Relaxed structures: NbRu2Al

Films of NbRu2Al with (110) faces were cut to different thicknesses. Each has the bulk's composition, and bare surfaces. The in-plane lattice was held at the bulk's, and all atoms relaxed.

The (110) surface of NbRu2Al (Fm-3m), 4.4 Å film, relaxed in PBE (GPAW):
8
Lattice="4.3713 0 0 0 6.1819 0 0 0 15.186" pbc="T T F"
Al 2.186 3.091 6.441
Nb 2.186 0 6.589
Ru 0 1.603 6.596
Ru 0 4.579 6.596
Ru 2.186 1.488 8.59
Nb 0 3.091 8.597
Ru 2.186 4.694 8.59
Al 0 0 8.745

The (110) surface of NbRu2Al (Fm-3m), 6.6 Å film, relaxed in PBE (GPAW):
12
Lattice="4.3713 0 0 0 6.1819 0 0 0 17.3719" pbc="T T F"
Al 2.186 3.091 6.382
Nb 2.186 0 6.544
Ru 0 1.575 6.61
Ru 0 4.607 6.61
Al 0 0 8.686
Ru 2.186 1.524 8.686
Nb 0 3.091 8.686
Ru 2.186 4.657 8.686
Nb 2.186 0 10.828
Ru 0 1.575 10.762
Ru 0 4.607 10.762
Al 2.186 3.091 10.99

The (110) surface of NbRu2Al (Fm-3m), 8.7 Å film, relaxed in PBE (GPAW):
16
Lattice="4.3713 0 0 0 6.1819 0 0 0 19.5579" pbc="T T F"
Al 2.186 3.091 6.397
Nb 2.186 0 6.528
Ru 0 1.585 6.617
Ru 0 4.597 6.617
Al 0 0 8.68
Ru 2.186 1.53 8.668
Nb 0 3.091 8.666
Ru 2.186 4.652 8.668
Nb 2.186 0 10.892
Ru 0 1.561 10.89
Al 2.186 3.091 10.878
Ru 0 4.621 10.89
Ru 2.186 1.506 12.941
Ru 2.186 4.676 12.941
Nb 0 3.091 13.029
Al 0 0 13.16
